Relaxed structures: Sc3InN2

The amount of P in Sc3InN2 was varied, by putting it in place of one N atom in cells of 48 and 12 atoms. In each cell the atoms and the lattice relaxed.

Sc3InN2 (P63/mmc), relaxed in HSE06:
{"group": "P6_3/mmc", "cell": {"a": 3.231, "c": 20.006}, "sites": [["In", "2b", 0, 0, 0.25], ["N", "4f", "1/3", "2/3", 0.5668], ["Sc", "2a", 0, 0, 0], ["Sc", "4f", "1/3", "2/3", 0.1235]]}

P substituting for N in Sc3InN2 (P63/mmc), 6.25% P, relaxed in r2SCAN:
{"group": "P3m1", "cell": {"a": 6.535, "c": 20.12}, "sites": [["In", "1b", "1/3", "2/3", 0.2481], ["In", "1b", "1/3", "2/3", 0.756], ["In", "3d", 0.3323, 0.1662, 0.2488], ["In", "3d", 0.3375, 0.1687, 0.7516], ["N", "1a", 0, 0, 0.9343], ["N", "1c", "2/3", "1/3", 0.067], ["N", "1c", "2/3", "1/3", 0.4295], ["N", "3d", 0.0001, 0.5, 0.5656], ["N", "3d", 0.0001, 0.5001, 0.9346], ["N", "3d", 0.1666, 0.3333, 0.067], ["N", "3d", 0.1686, 0.3372, 0.4299], ["P", "1a", 0, 0, 0.569], ["Sc", "1a", 0, 0, 0.1232], ["Sc", "1a", 0, 0, 0.3764], ["Sc", "1b", "1/3", "2/3", 0.0007], ["Sc", "1b", "1/3", "2/3", 0.4993], ["Sc", "1c", "2/3", "1/3", 0.6218], ["Sc", "1c", "2/3", "1/3", 0.8785], ["Sc", "3d", 0.0033, 0.5016, 0.3737], ["Sc", "3d", 0.1665, 0.333, 0.8782], ["Sc", "3d", 0.1812, 0.3625, 0.6288], ["Sc", "3d", 0.3334, 0.1667, 0.0008], ["Sc", "3d", 0.3487, 0.1744, 0.4966], ["Sc", "3d", 0.5, 0, 0.1233]]}

P substituting for N in Sc3InN2 (P63/mmc), 6.25% P, relaxed in PBEsol:
{"group": "P3m1", "cell": {"a": 6.478, "c": 19.993}, "sites": [["In", "1b", "1/3", "2/3", 0.2482], ["In", "1b", "1/3", "2/3", 0.7561], ["In", "3d", 0.3323, 0.1662, 0.2489], ["In", "3d", 0.3367, 0.1684, 0.7515], ["N", "1a", 0, 0, 0.9343], ["N", "1c", "2/3", "1/3", 0.0671], ["N", "1c", "2/3", "1/3", 0.4292], ["N", "3d", 0.0001, 0.5, 0.9344], ["N", "3d", 0.0004, 0.5002, 0.5658], ["N", "3d", 0.1667, 0.3333, 0.0671], ["N", "3d", 0.1685, 0.3369, 0.43], ["P", "1a", 0, 0, 0.5689], ["Sc", "1a", 0, 0, 0.123], ["Sc", "1a", 0, 0, 0.3766], ["Sc", "1b", "1/3", "2/3", 0.0007], ["Sc", "1b", "1/3", "2/3", 0.4992], ["Sc", "1c", "2/3", "1/3", 0.6215], ["Sc", "1c", "2/3", "1/3", 0.8787], ["Sc", "3d", 0, 0.5, 0.123], ["Sc", "3d", 0.0032, 0.5016, 0.3739], ["Sc", "3d", 0.1665, 0.333, 0.8785], ["Sc", "3d", 0.1813, 0.3627, 0.6286], ["Sc", "3d", 0.3334, 0.1667, 0.0008], ["Sc", "3d", 0.3489, 0.1745, 0.4964]]}

P substituting for N in Sc3InN2 (P63/mmc), 6.25% P, relaxed in HSE06:
{"group": "P3m1", "cell": {"a": 6.523, "c": 20.102}, "sites": [["In", "1b", "1/3", "2/3", 0.2482], ["In", "1b", "1/3", "2/3", 0.7559], ["In", "3d", 0.3326, 0.1663, 0.2489], ["In", "3d", 0.3368, 0.1684, 0.7516], ["N", "1a", 0, 0, 0.9344], ["N", "1c", "2/3", "1/3", 0.067], ["N", "1c", "2/3", "1/3", 0.4296], ["N", "3d", 0, 0.5, 0.5657], ["N", "3d", 0, 0.5, 0.9346], ["N", "3d", 0.1666, 0.3333, 0.067], ["N", "3d", 0.1687, 0.3374, 0.4298], ["P", "1a", 0, 0, 0.5686], ["Sc", "1a", 0, 0, 0.1231], ["Sc", "1a", 0, 0, 0.3767], ["Sc", "1b", "1/3", "2/3", 0.0006], ["Sc", "1b", "1/3", "2/3", 0.4995], ["Sc", "1c", "2/3", "1/3", 0.6218], ["Sc", "1c", "2/3", "1/3", 0.8785], ["Sc", "3d", 0.0033, 0.5017, 0.3739], ["Sc", "3d", 0.1665, 0.333, 0.8783], ["Sc", "3d", 0.181, 0.362, 0.6286], ["Sc", "3d", 0.3334, 0.1667, 0.0007], ["Sc", "3d", 0.3488, 0.1744, 0.4967], ["Sc", "3d", 0.5, 0, 0.1231]]}

P substituting for N in Sc3InN2 (P63/mmc), 25% P, relaxed in r2SCAN:
12
Lattice="3.3285 0 0 -1.6643 2.8826 0 0 0 20.5569" pbc="T T T"
Sc 0 0 0.063
N 1.664 0.961 1.386
Sc 0 1.922 2.504
In 0 0 5.011
Sc 0 1.922 7.52
N 1.664 0.961 8.625
Sc 0 0 9.96
P 0 1.922 11.632
Sc 1.664 0.961 13.206
In 0 0 15.681
Sc 1.664 0.961 18.182
N 0 1.922 19.293

P substituting for N in Sc3InN2 (P63/mmc), 25% P, relaxed in PBEsol:
12
Lattice="3.2941 0 0 -1.6471 2.8528 0 0 0 20.4576" pbc="T T T"
Sc 0 0 0.065
N 1.647 0.951 1.382
Sc 0 1.902 2.482
In 0 0 4.986
Sc 0 1.902 7.49
N 1.647 0.951 8.584
Sc 0 0 9.904
P 0 1.902 11.571
Sc 1.647 0.951 13.14
In 0 0 15.607
Sc 1.647 0.951 18.107
N 0 1.902 19.199

P substituting for N in Sc3InN2 (P63/mmc), 25% P, relaxed in HSE06:
12
Lattice="3.3219 0 0 -1.6609 2.8768 0 0 0 20.544" pbc="T T T"
Sc 0 0 0.064
N 1.661 0.959 1.385
Sc 0 1.918 2.501
In 0 0 5.009
Sc 0 1.918 7.517
N 1.661 0.959 8.623
Sc 0 0 9.956
P 0 1.918 11.622
Sc 1.661 0.959 13.193
In 0 0 15.668
Sc 1.661 0.959 18.175
N 0 1.918 19.28
